Relaxed structures: Mo2CuAl5

The amount of Hg in Mo2CuAl5 was varied, by putting it in place of one Al atom (next to 6 Al, 2 Cu and 4 Mo) in cells of 32, 16 and 8 atoms. In each cell the atoms and the lattice relaxed.

Mo2CuAl5 (P4/mmm), relaxed in r2SCAN (VASP):
{"group": "P4/mmm", "cell": {"a": 3.756, "c": 8.215}, "sites": [["Al", "1c", 0.5, 0.5, 0], ["Al", "4i", 0, 0.5, 0.262], ["Cu", "1b", 0, 0, 0.5], ["Mo", "1a", 0, 0, 0], ["Mo", "1d", 0.5, 0.5, 0.5]]}

Hg substituting for Al (next to 6 Al, 2 Cu and 4 Mo) in Mo2CuAl5 (P4/mmm), 5% Hg, relaxed in r2SCAN (VASP):
32
Lattice="0 7.5324 0 -7.5079 0 0 3.754 -3.7662 8.3043" pbc="T T T"
Mo -3.754 0.004 0.005
Mo -3.754 3.762 0.005
Hg 0 1.883 2.096
Al -5.619 -0.008 2.181
Al -1.888 -0.008 2.181
Al -3.754 1.883 2.178
Al -5.619 3.774 2.181
Al -1.888 3.774 2.181
Al -3.754 5.649 2.177
Al 0 5.649 2.158
Mo -1.875 5.649 4.149
Mo 1.875 5.649 4.149
Cu -3.754 -0.013 4.167
Cu 0 0.001 4.228
Mo -5.584 1.883 4.191
Mo -1.923 1.883 4.191
Cu -3.754 3.78 4.167
Cu 0 3.765 4.228
Al -3.754 -1.883 6.129
Al 0 -1.883 6.128
Al -1.888 0.009 6.132
Al 1.888 0.009 6.132
Al -3.754 1.883 6.148
Al 0 1.883 6.121
Al -1.888 3.757 6.132
Al 1.888 3.757 6.132
Mo -3.754 0.061 8.245
Mo -3.754 3.705 8.245
Al -1.885 -1.883 8.263
Al 1.885 -1.883 8.263
Al -1.865 1.883 8.298
Al 1.865 1.883 8.298

Hg substituting for Al (next to 6 Al, 2 Cu and 4 Mo) in Mo2CuAl5 (P4/mmm), 5% Hg, relaxed in PBEsol (VASP):
32
Lattice="0 7.5163 0 -7.4883 0 0 3.7442 -3.7582 8.2991" pbc="T T T"
Mo -3.744 0.005 0.006
Mo -3.744 3.753 0.006
Hg 0 1.879 2.092
Al -5.606 -0.007 2.185
Al -1.882 -0.007 2.185
Al -3.744 1.879 2.178
Al -5.606 3.765 2.185
Al -1.882 3.765 2.185
Al -3.744 5.637 2.181
Al 0 5.637 2.162
Mo -1.87 5.637 4.147
Mo 1.87 5.637 4.147
Cu -3.744 -0.014 4.162
Cu 0 0.003 4.211
Mo -5.571 1.879 4.186
Mo -1.917 1.879 4.186
Cu -3.744 3.772 4.162
Cu 0 3.755 4.211
Al -3.744 -1.879 6.124
Al 0 -1.879 6.121
Al -1.882 0.008 6.125
Al 1.882 0.008 6.125
Al -3.744 1.879 6.141
Al 0 1.879 6.112
Al -1.882 3.75 6.125
Al 1.882 3.75 6.125
Mo -3.744 0.063 8.241
Mo -3.744 3.696 8.241
Al -1.882 -1.879 8.267
Al 1.882 -1.879 8.267
Al -1.858 1.879 8.296
Al 1.858 1.879 8.296

Hg substituting for Al (next to 6 Al, 2 Cu and 4 Mo) in Mo2CuAl5 (P4/mmm), 10% Hg, relaxed in r2SCAN (VASP):
16
Lattice="-3.7659 3.7726 0 -3.7659 -3.7726 0 0 -3.7726 8.3704" pbc="T T T"
Hg -3.766 -1.886 2.125
Al -5.649 0 2.208
Al -1.883 0 2.208
Al -3.766 1.886 2.173
Mo -5.714 -1.886 4.221
Mo -1.818 -1.886 4.221
Cu -3.766 -3.745 4.27
Cu -3.766 -0.028 4.27
Al -3.766 -5.659 6.197
Al -5.649 -3.773 6.182
Al -1.883 -3.773 6.182
Al -3.766 -1.886 6.167
Mo -3.766 -3.707 8.314
Al -5.667 -1.886 8.326
Al -1.865 -1.886 8.326
Mo -3.766 -0.066 8.314

Hg substituting for Al (next to 6 Al, 2 Cu and 4 Mo) in Mo2CuAl5 (P4/mmm), 10% Hg, relaxed in PBEsol (VASP):
16
Lattice="-3.7557 3.7638 0 -3.7557 -3.7638 0 0 -3.7638 8.3586" pbc="T T T"
Hg -3.756 -1.882 2.121
Al -5.634 0 2.212
Al -1.878 0 2.212
Al -3.756 1.882 2.174
Mo -5.698 -1.882 4.213
Mo -1.813 -1.882 4.213
Cu -3.756 -3.733 4.252
Cu -3.756 -0.031 4.252
Al -3.756 -5.646 6.184
Al -5.634 -3.764 6.169
Al -1.878 -3.764 6.169
Al -3.756 -1.882 6.155
Al -5.612 -5.646 8.327
Al -1.899 -5.646 8.327
Mo -3.756 -3.696 8.303
Mo -3.756 -0.067 8.303

Hg substituting for Al (next to 6 Al, 2 Cu and 4 Mo) in Mo2CuAl5 (P4/mmm), 20% Hg, relaxed in r2SCAN (VASP):
8
Lattice="3.8002 0 0 0 3.7529 0 0 0 8.5555" pbc="T T T"
Hg 0 1.876 2.156
Al 1.9 0 2.32
Cu 0 0 4.436
Mo 1.9 1.876 4.351
Al 1.9 0 6.308
Al 0 1.876 6.307
Mo 0 0 8.414
Al 1.9 1.876 8.484

Hg substituting for Al (next to 6 Al, 2 Cu and 4 Mo) in Mo2CuAl5 (P4/mmm), 20% Hg, relaxed in PBEsol (VASP):
8
Lattice="3.7844 0 0 0 3.7483 0 0 0 8.5299" pbc="T T T"
Hg 0 1.874 2.148
Al 1.892 0 2.322
Mo 1.892 1.874 4.336
Cu 0 0 4.394
Al 1.892 0 6.288
Al 0 1.874 6.286
Mo 0 0 8.391
Al 1.892 1.874 8.484

Hg substituting for Al (next to 6 Al, 2 Cu and 4 Mo) in Mo2CuAl5 (P4/mmm), 20% Hg, relaxed in PBE (GPAW):
8
Lattice="3.8249 0 0 0 3.7882 0 0 0 8.6346" pbc="T T T"
Hg 0 1.894 2.169
Al 1.912 0 2.362
Mo 1.912 1.894 4.397
Cu 0 0 4.457
Al 1.912 0 6.369
Al 0 1.894 6.364
Mo 0 0 8.484
Al 1.912 1.894 8.571
